Relaxed structures: Ba3NiO4

In Ba3NiO4, one Ni atom in 4 was replaced by B, Ta or Re. All runs used one cell of 32 atoms, in which the atoms and the lattice relaxed.

B substituting for Ni in Ba3NiO4 (R-3c), 1 in 4, spin-polarized, relaxed in r2SCAN:
{"group": "R32", "cell": {"a": 7.794, "c": 33.241}, "sites": [["B", "3a", 0, 0, 0], ["Ba", "9d", 0, 0.5915, 0], ["Ba", "9e", 0, 0.5889, 0.5], ["Ba", "18f", 0.0011, 0.4128, 0.2486], ["Ni", "3b", 0, 0, 0.5], ["Ni", "6c", 0, 0, 0.249], ["O", "6c", 0, 0, 0.1233], ["O", "6c", 0, 0, 0.3708], ["O", "9d", 0, 0.179, 0], ["O", "9e", 0, 0.2382, 0.5], ["O", "18f", 0.0035, 0.7647, 0.7482]]}

B substituting for Ni in Ba3NiO4 (R-3c), 1 in 4, spin-polarized, relaxed in PBEsol:
{"group": "R32", "cell": {"a": 7.705, "c": 32.903}, "sites": [["B", "3b", 0, 0, 0.5], ["Ba", "9d", 0, 0.5886, 0], ["Ba", "9e", 0, 0.5909, 0.5], ["Ba", "18f", 0.0018, 0.4123, 0.7485], ["Ni", "3a", 0, 0, 0], ["Ni", "6c", 0, 0, 0.2488], ["O", "6c", 0, 0, 0.1286], ["O", "6c", 0, 0, 0.3765], ["O", "9d", 0, 0.2391, 0], ["O", "9e", 0, 0.1816, 0.5], ["O", "18f", 0.0026, 0.7629, 0.2487]]}

B substituting for Ni in Ba3NiO4 (R-3c), 1 in 4, spin-polarized, relaxed in r2SCAN+rVV10:
{"group": "R32", "cell": {"a": 7.763, "c": 32.965}, "sites": [["B", "3a", 0, 0, 0], ["Ba", "9d", 0, 0.59, 0], ["Ba", "9e", 0, 0.5887, 0.5], ["Ba", "18f", 0.0011, 0.4131, 0.2487], ["Ni", "3b", 0, 0, 0.5], ["Ni", "6c", 0, 0, 0.2491], ["O", "6c", 0, 0, 0.1232], ["O", "6c", 0, 0, 0.3709], ["O", "9d", 0, 0.1798, 0], ["O", "9e", 0, 0.2388, 0.5], ["O", "18f", 0.0035, 0.7643, 0.7483]]}

Ta substituting for Ni in Ba3NiO4 (R-3c), 1 in 4, spin-polarized, relaxed in r2SCAN:
{"group": "R32", "cell": {"a": 7.892, "c": 33.633}, "sites": [["Ba", "9d", 0, 0.5675, 0], ["Ba", "9e", 0, 0.5884, 0.5], ["Ba", "18f", 0.0032, 0.416, 0.2462], ["Ni", "3b", 0, 0, 0.5], ["Ni", "6c", 0, 0, 0.2497], ["O", "6c", 0, 0, 0.127], ["O", "6c", 0, 0, 0.3723], ["O", "9d", 0, 0.2333, 0], ["O", "9e", 0, 0.2365, 0.5], ["O", "18f", 0.0043, 0.7672, 0.7479], ["Ta", "3a", 0, 0, 0]]}

Ta substituting for Ni in Ba3NiO4 (R-3c), 1 in 4, spin-polarized, relaxed in PBEsol:
{"group": "R32", "cell": {"a": 7.804, "c": 33.275}, "sites": [["Ba", "9d", 0, 0.5882, 0], ["Ba", "9e", 0, 0.568, 0.5], ["Ba", "18f", 0.0036, 0.4151, 0.7461], ["Ni", "3a", 0, 0, 0], ["Ni", "6c", 0, 0, 0.248], ["O", "6c", 0, 0, 0.1272], ["O", "6c", 0, 0, 0.3727], ["O", "9d", 0, 0.2371, 0], ["O", "9e", 0, 0.2355, 0.5], ["O", "18f", 0.004, 0.7657, 0.2484], ["Ta", "3b", 0, 0, 0.5]]}

Ta substituting for Ni in Ba3NiO4 (R-3c), 1 in 4, spin-polarized, relaxed in r2SCAN+rVV10:
{"group": "R32", "cell": {"a": 7.861, "c": 33.348}, "sites": [["Ba", "9d", 0, 0.5881, 0], ["Ba", "9e", 0, 0.5682, 0.5], ["Ba", "18f", 0.0037, 0.4164, 0.7463], ["Ni", "3a", 0, 0, 0], ["Ni", "6c", 0, 0, 0.2502], ["O", "6c", 0, 0, 0.1274], ["O", "6c", 0, 0, 0.3729], ["O", "9d", 0, 0.2369, 0], ["O", "9e", 0, 0.234, 0.5], ["O", "18f", 0.0049, 0.767, 0.2478], ["Ta", "3b", 0, 0, 0.5]]}

Re substituting for Ni in Ba3NiO4 (R-3c), 1 in 4, spin-polarized, relaxed in r2SCAN:
{"group": "R32", "cell": {"a": 7.88, "c": 33.428}, "sites": [["Ba", "9d", 0, 0.5697, 0], ["Ba", "9e", 0, 0.589, 0.5], ["Ba", "18f", 0.0005, 0.4147, 0.2471], ["Ni", "3b", 0, 0, 0.5], ["Ni", "6c", 0, 0, 0.2494], ["O", "6c", 0, 0, 0.1259], ["O", "6c", 0, 0, 0.3714], ["O", "9d", 0, 0.2316, 0], ["O", "9e", 0, 0.2365, 0.5], ["O", "18f", 0.0032, 0.7665, 0.748], ["Re", "3a", 0, 0, 0]]}

Re substituting for Ni in Ba3NiO4 (R-3c), 1 in 4, spin-polarized, relaxed in PBEsol:
{"group": "R32", "cell": {"a": 7.789, "c": 33.065}, "sites": [["Ba", "9d", 0, 0.5705, 0], ["Ba", "9e", 0, 0.5886, 0.5], ["Ba", "18f", 0.0003, 0.4139, 0.2472], ["Ni", "3b", 0, 0, 0.5], ["Ni", "6c", 0, 0, 0.2517], ["O", "6c", 0, 0, 0.1262], ["O", "6c", 0, 0, 0.3717], ["O", "9d", 0, 0.2337, 0], ["O", "9e", 0, 0.2369, 0.5], ["O", "18f", 0.0023, 0.7647, 0.7486], ["Re", "3a", 0, 0, 0]]}

Re substituting for Ni in Ba3NiO4 (R-3c), 1 in 4, spin-polarized, relaxed in r2SCAN+rVV10:
{"group": "R32", "cell": {"a": 7.849, "c": 33.15}, "sites": [["Ba", "9d", 0, 0.5701, 0], ["Ba", "9e", 0, 0.5887, 0.5], ["Ba", "18f", 0.0009, 0.4152, 0.2471], ["Ni", "3b", 0, 0, 0.5], ["Ni", "6c", 0, 0, 0.2495], ["O", "6c", 0, 0, 0.1259], ["O", "6c", 0, 0, 0.3717], ["O", "9d", 0, 0.2324, 0], ["O", "9e", 0, 0.2371, 0.5], ["O", "18f", 0.0036, 0.7662, 0.748], ["Re", "3a", 0, 0, 0]]}
